Relaxed structures: Mn2VSbTe5

Biaxial strain was applied to a sheet of Mn2VSbTe5 in its plane. Positive strain is tensile. Only the atoms relaxed in the strained cells.

A sheet of Mn2VSbTe5, spin-polarized, relaxed in PBEsol (VASP):
9
Lattice="4.015 0 0 -2.0075 3.4771 0 0 0 26.5456" pbc="T T F"
Te 0 2.318 6.554
Sb 0 0 8.351
Te 2.008 1.159 10.488
Mn 0 2.318 12.072
Te 0 0 13.678
Mn 2.008 1.159 15.283
Te 0 2.318 16.923
V 0 0 18.657
Te 2.008 1.159 19.992

A sheet of Mn2VSbTe5, +1% biaxial strain in its plane, spin-polarized, relaxed in PBEsol (VASP):
9
Lattice="4.0554 0 0 -2.0277 3.5121 0 0 0 26.5456" pbc="T T F"
Te 0 2.341 6.614
Sb 0 0 8.389
Te 2.028 1.171 10.508
Mn 0 2.341 12.077
Te 0 0 13.68
Mn 2.028 1.171 15.276
Te 0 2.341 16.901
V 0 0 18.631
Te 2.028 1.171 19.921

A sheet of Mn2VSbTe5, +2% biaxial strain in its plane, spin-polarized, relaxed in PBEsol (VASP):
9
Lattice="4.0955 0 0 -2.0478 3.5468 0 0 0 26.5456" pbc="T T F"
Te 0 2.365 6.676
Sb 0 0 8.429
Te 2.048 1.182 10.53
Mn 0 2.365 12.082
Te 0 0 13.681
Mn 2.048 1.182 15.268
Te 0 2.365 16.878
V 0 0 18.603
Te 2.048 1.182 19.85

A sheet of Mn2VSbTe5, +3% biaxial strain in its plane, spin-polarized, relaxed in PBEsol (VASP):
9
Lattice="4.1357 0 0 -2.0678 3.5816 0 0 0 26.5456" pbc="T T F"
Te 0 2.388 6.734
Sb 0 0 8.466
Te 2.068 1.194 10.55
Mn 0 2.388 12.086
Te 0 0 13.682
Mn 2.068 1.194 15.261
Te 0 2.388 16.857
V 0 0 18.579
Te 2.068 1.194 19.783
